Relaxed structures: Al7P4As3

In Al7P4As3, one As atom in 6 (site 1 of 3) was replaced by C, Si or Sb. All runs used one cell of 28 atoms, in which the atoms and the lattice relaxed.

Al7P4As3 (Cm), relaxed in r2SCAN:
{"group": "Cm", "cell": {"a": 17.135, "b": 3.935, "c": 9.633, "beta": 111.98}, "sites": [["Al", "2a", 0.0702, 0.5, 0.7095], ["Al", "2a", 0.1421, 0, 0.4353], ["Al", "2a", 0.2181, 0.5, 0.1458], ["Al", "2a", 0.2901, 0, 0.8548], ["Al", "2a", 0.3527, 0.5, 0.5643], ["Al", "2a", 0.4287, 0, 0.2866], ["Al", "2a", 0.4982, 0.5, 0.0038], ["As", "2a", 0.144, 0, 0.1826], ["As", "2a", 0.2158, 0.5, 0.8902], ["As", "2a", 0.497, 0.5, 0.7488], ["P", "2a", 0.0704, 0.5, 0.4636], ["P", "2a", 0.2848, 0, 0.6042], ["P", "2a", 0.3589, 0.5, 0.3215], ["P", "2a", 0.4291, 0, 0.039]]}

Al7P4As3 (Cm), relaxed in PBEsol:
{"group": "Cm", "cell": {"a": 17.111, "b": 3.931, "c": 9.621, "beta": 111.97}, "sites": [["Al", "2a", 0.07, 0.5, 0.7092], ["Al", "2a", 0.142, 0, 0.4358], ["Al", "2a", 0.2183, 0.5, 0.1458], ["Al", "2a", 0.2905, 0, 0.8547], ["Al", "2a", 0.3523, 0.5, 0.5637], ["Al", "2a", 0.4287, 0, 0.2866], ["Al", "2a", 0.4982, 0.5, 0.0042], ["As", "2a", 0.1442, 0, 0.183], ["As", "2a", 0.2158, 0.5, 0.8898], ["As", "2a", 0.4967, 0.5, 0.7488], ["P", "2a", 0.0703, 0.5, 0.4635], ["P", "2a", 0.2848, 0, 0.604], ["P", "2a", 0.3591, 0.5, 0.3215], ["P", "2a", 0.4292, 0, 0.0393]]}

C substituting for As (site 1 of 3) in Al7P4As3 (Cm), 1 in 6, relaxed in r2SCAN:
28
Lattice="0.0054 -7.6854 -0.0024 8.4832 -1.9271 -0.0013 -3.5747 3.8477 8.8229" pbc="T T T"
Al 8.451 -5.764 0.078
P 7.2 -3.781 0.337
Al 0.292 -0.001 0.302
P 7.227 -7.757 0.367
Al 2.938 -6.071 1.375
Al 2.928 -1.615 1.37
As 1.845 -3.844 1.592
C 1.786 -0.001 1.621
Al 6.241 -7.685 2.528
Al 6.161 -3.847 2.474
P 4.853 -5.801 2.816
P 4.843 -1.89 2.79
Al 1 -0.007 3.458
Al 0.829 -3.831 3.791
P -0.41 -5.82 4.018
P -0.466 -1.864 3.987
Al 3.985 -5.786 5.015
Al 3.964 -1.901 4.971
P 2.651 -3.845 5.325
P 2.593 -0.001 5.288
Al -1.243 -1.913 6.208
Al -1.268 1.92 6.205
As 5.76 -1.931 6.613
As -2.693 -3.835 6.679
Al 1.943 -3.866 7.565
Al 1.88 0.024 7.561
As 0.408 1.95 7.947
As 0.455 -1.952 7.955

C substituting for As (site 1 of 3) in Al7P4As3 (Cm), 1 in 6, relaxed in PBEsol:
28
Lattice="0.0055 -7.6677 -0.0027 8.4748 -1.9228 -0.0016 -3.5715 3.8393 8.8115" pbc="T T T"
Al -0.034 -3.828 0.09
P 7.197 -3.764 0.335
Al 0.298 -0.001 0.306
P 7.224 -7.747 0.367
Al 2.936 -6.061 1.377
Al 2.925 -1.608 1.372
As 1.856 -3.835 1.59
C 1.785 -0.001 1.622
Al 6.236 -7.668 2.523
Al 6.151 -3.838 2.465
P 4.846 -5.788 2.809
P 4.836 -1.885 2.782
Al 0.999 -0.008 3.451
Al 0.821 -3.82 3.783
P -0.408 -5.812 4.008
P -0.471 -1.853 3.974
Al 3.977 -5.774 5.006
Al 3.959 -1.895 4.963
P 2.644 -3.835 5.31
P 2.581 -0.002 5.279
Al -1.236 -1.909 6.197
Al -1.266 1.917 6.193
As 5.75 -1.927 6.611
As -2.696 -3.824 6.675
Al 1.948 -3.86 7.552
Al 1.881 0.026 7.551
As 0.404 1.946 7.943
As 0.458 -1.949 7.952

Si substituting for As (site 1 of 3) in Al7P4As3 (Cm), 1 in 6, relaxed in r2SCAN:
28
Lattice="0 -7.7995 0.0012 8.6483 -1.9498 -0.002 -3.6438 3.8983 8.9499" pbc="T T T"
Al 8.596 -5.85 0.028
Al 8.595 -1.948 0.045
P 7.255 -7.792 0.339
P 7.26 -3.907 0.344
Al 3.29 -5.892 1.3
Al 3.295 -1.908 1.305
As 1.82 -3.899 1.633
Si 1.772 -0.001 1.636
Al 6.389 -7.797 2.568
Al 6.397 -3.903 2.57
P 5.052 -5.845 2.882
P 5.06 -1.956 2.886
Al 0.873 -3.901 3.906
Al 0.873 -0.002 3.896
P -0.477 -5.846 4.166
P -0.474 -1.956 4.168
Al 4.044 -5.855 5.041
Al 4.049 -1.946 5.046
P 2.727 -3.899 5.399
P 2.722 -0.002 5.408
Al -1.39 -1.96 6.353
Al -1.382 1.957 6.357
As 5.842 -5.853 6.699
As 5.859 -1.949 6.701
Al 1.905 -3.894 7.636
Al 1.913 -0.007 7.644
As 0.473 -1.947 7.949
As 0.487 1.946 7.954

Si substituting for As (site 1 of 3) in Al7P4As3 (Cm), 1 in 6, relaxed in PBEsol:
28
Lattice="-0.0001 -7.783 0.0015 8.6399 -1.9456 -0.001 -3.6393 3.8896 8.9383" pbc="T T T"
Al 8.589 -5.839 0.034
Al 8.587 -1.943 0.051
P 7.247 -7.775 0.342
P 7.255 -3.898 0.348
Al 3.289 -5.885 1.3
Al 3.295 -1.899 1.305
As 1.825 -3.891 1.633
Si 1.77 -0.001 1.638
Al 6.384 -7.78 2.567
Al 6.394 -3.895 2.569
P 5.051 -5.832 2.878
P 5.059 -1.952 2.883
Al 0.872 -3.893 3.903
Al 0.872 -0.002 3.894
P -0.477 -5.834 4.161
P -0.473 -1.952 4.163
Al 4.036 -5.843 5.028
Al 4.042 -1.941 5.035
P 2.725 -3.891 5.39
P 2.718 -0.002 5.399
Al -1.392 -1.958 6.342
Al -1.383 1.954 6.347
As 5.827 -5.841 6.692
As 5.847 -1.946 6.693
Al 1.909 -3.886 7.625
Al 1.919 -0.008 7.635
As 0.471 -1.943 7.936
As 0.486 1.941 7.942

Sb substituting for As (site 1 of 3) in Al7P4As3 (Cm), 1 in 6, relaxed in r2SCAN:
28
Lattice="0.0001 -7.9201 -0.0001 8.6192 -1.9802 0.0026 -3.6264 3.9603 8.9849" pbc="T T T"
Al 8.574 -5.941 0.031
P 7.218 -7.897 0.341
P 7.228 -3.984 0.353
Al 3.314 -5.845 1.286
Al 3.317 -2.075 1.292
As 1.817 -3.96 1.643
Sb 1.816 0 1.639
Al 6.355 -7.92 2.579
Al 6.394 -3.96 2.601
P 5.057 -5.921 2.89
P 5.062 -1.999 2.903
Al 0.882 -3.963 3.923
Al 0.823 0.003 4.041
P -0.487 -5.921 4.196
P -0.465 -2 4.21
Al 4.031 -5.935 5.044
Al 4.036 -1.985 5.065
P 2.725 -3.961 5.43
P 2.745 0 5.44
Al -1.395 -1.99 6.389
Al -1.383 1.99 6.393
As 5.819 -5.942 6.71
As 5.845 -1.978 6.73
Al 1.881 -3.948 7.672
Al 1.915 -0.013 7.662
As 0.489 -1.963 7.962
As 0.512 1.963 7.97
Al 4.828 1.98 8.943

Sb substituting for As (site 1 of 3) in Al7P4As3 (Cm), 1 in 6, relaxed in PBEsol:
28
Lattice="0.0001 -7.911 -0.0001 8.6044 -1.9779 0.0032 -3.6196 3.9557 8.9715" pbc="T T T"
Al 8.56 -5.934 0.034
P 7.206 -7.886 0.345
P 7.216 -3.981 0.358
Al 3.313 -5.837 1.283
Al 3.317 -2.073 1.289
As 1.815 -3.955 1.645
Sb 1.814 0 1.641
Al 6.344 -7.91 2.577
Al 6.385 -3.956 2.6
P 5.053 -5.913 2.885
P 5.058 -1.997 2.899
Al 0.879 -3.96 3.922
Al 0.818 0.004 4.042
P -0.488 -5.912 4.189
P -0.463 -1.998 4.204
Al 4.02 -5.928 5.029
Al 4.025 -1.983 5.05
P 2.722 -3.957 5.422
P 2.743 0.001 5.429
Al -1.398 -1.989 6.378
Al -1.383 1.988 6.383
As 5.802 -5.937 6.702
As 5.829 -1.975 6.719
Al 1.92 -0.013 7.649
Al 1.883 -3.942 7.66
As 0.488 -1.96 7.944
As 0.515 1.96 7.954
Al 4.817 1.978 8.935
